Monoclinic Ba2CaSnSe2S2 from first principles

Ba2CaSnSe2S2 was derived from Ba2CaSnSe4 (P2/m) by replacing 50% of the Se by S in an ordered pattern.

Our DFT code relaxed the cell in r2SCAN, with our DFT code's soft PAW datasets, plane waves to 500 eV, Gaussian smearing of 0.02 eV. That geometry also served for the hybrid HSE06 (our DFT code). A copy was also relaxed with PBEsol (our DFT code).

Computing times, on virtual CPUs of a shared Intel Xeon server
Method | k-points | One run
r2SCAN (our DFT code) | 4×6×4 | 3.8 min on 1 CPU
PBEsol (our DFT code) | 4×6×4 | 2.8 min on 1 CPU
TPSS (VASP) | 4×6×4 | not given
HSE06 (our DFT code) | 2×3×2 | 2.1 min on 1 CPU
DD-r2SCANH (VASP) | 2×3×2 | not given
One run is the wall time to compute the 8-atom cell from scratch, at fixed geometry with those k-points, plus any analysis of its bands, orbitals and charges, which differs between methods. One run of DD-r2SCANH (VASP) leaves out the run for its permittivity.

A machine-learned potential finds that this structure, once disturbed, distorts and gains at least 11 meV per atom. The formation energy's elemental references include the S8 molecule.

data_Ba2CaSnSe2S2
_symmetry_space_group_name_H-M 'P2/m'
_symmetry_Int_Tables_number 10
_cell_length_a 7.59
_cell_length_b 4.396
_cell_length_c 7.652
_cell_angle_alpha 90
_cell_angle_beta 109.49
_cell_angle_gamma 90
loop_
_atom_site_label
_atom_site_fract_x
_atom_site_fract_y
_atom_site_fract_z
Ca1 0.5 0.5 0
Se1 0.7237 0 0.2377
S1 0.2696 0.5 0.2518
Sn1 0.5 0 0.5
Ba1 0 0 0
Ba2 0 0.5 0.5

At 0 K, r2SCAN finds it unstable, with imaginary vibration at the zone centre (down to 56i cm⁻¹).

Property | Method and value
Band gap (eV) | r2SCAN gives 1.79, HSE06 gives 2.22, PBEsol gives 1.31
Formation energy (eV/atom) | r2SCAN gives −1.846, PBEsol gives −1.646
Volume per atom (Å³) | r2SCAN gives 30.09, PBEsol gives 28.92
Harmonic-mean electron mass (m_e) | r2SCAN gives 0.450
Mean electronic permittivity | r2SCAN gives 6.19, PBEsol gives 7.08

In r2SCAN the gap is indirect; the valence edge is mainly S p, Se p and Sn s; the conduction edge is mainly Ba d and Ca d.